Ga2Te2Se (Cm)

Ga2Te2Se was derived from Ga2Se3 (C2/m) by replacing 66.7% of the Se by Te in an ordered pattern.

How was it computed?
The geometry is from r2SCAN+D3(BJ) (our DFT code, 500 eV cutoff) under symmetry constraints. Single-point runs followed with the hybrid HSE06+D3(BJ) (VASP).

Computing times, on virtual CPUs of a shared AMD EPYC server
Method | k-points | One run
r2SCAN+D3(BJ) (our DFT code) | 7×7×3 | not given
r2SCAN+D3(BJ) (GPAW) | 7×7×3 | 4.1 min on 6 CPUs
r2SCAN (GPAW) | 7×7×3 | 8.2 min on 2 CPUs
revM06 (VASP) | 4×4×2 | not given
HSE06+D3(BJ) (VASP) | 4×4×2 | not given
One run is the wall time to compute the 10-atom cell from scratch, at fixed geometry with those k-points, plus any analysis of its bands, orbitals and charges, which differs between methods.

A machine-learned potential finds that this structure, once disturbed, distorts and gains at least 47 meV per atom. Spin-orbit coupling is left out of the properties listed below, though the crystal holds Te.

Where are the atoms?
Monoclinic, Cm (No. 8), with a = 14.619 Å, b = 3.914 Å, c = 10.541 Å, β = 99.1°
Ga 2a (0.8303, 0, 0.5825), 2a (0.1676, 0, 0.4120), 2a (0.6762, 0, 0.0537), 2a (0.3250, 0, 0.9381)
Te 2a (0.8608, 0, 0.1049), 2a (0.6514, 0, 0.5950), 2a (0.5877, 0, 0.2447), 2a (0.4147, 0, 0.7482)
Se 2a (0.1517, 0, 0.9074), 2a (0.3347, 0, 0.4134)

What does the calculation predict?
Property | r2SCAN+D3(BJ) | HSE06+D3(BJ)
Band gap (eV) | 0.43 | 0.79
Formation energy (eV/atom) | −0.369 | n/a
Volume per atom (Å³) | 29.78 | n/a

In r2SCAN+D3(BJ) the gap is direct; the valence edge is mainly Te p. revM06 typically makes a semiconductor's gap 1.3 eV too wide. The hybrid revM06 in the program VASP disagrees on the band gap, giving 2.25 eV. VdW-DF2 in the program VASP disagrees on the volume per atom, giving 34.19 Å³. LDA in the program GPAW has no result, as its relaxation didn't settle in 14 steps. Local-orbital LDA in the program CP2K has no result, as it relaxes the crystal to another structure.

What has been measured?
A sample of this composition has been made, with a cell that fits F-43m (Abdul-Jabbar et al., 2015).

What is known of its stability?
At 0 K, r2SCAN+D3(BJ) finds no imaginary vibration at the zone centre, though rVV10 in our DFT code finds it unstable against strain.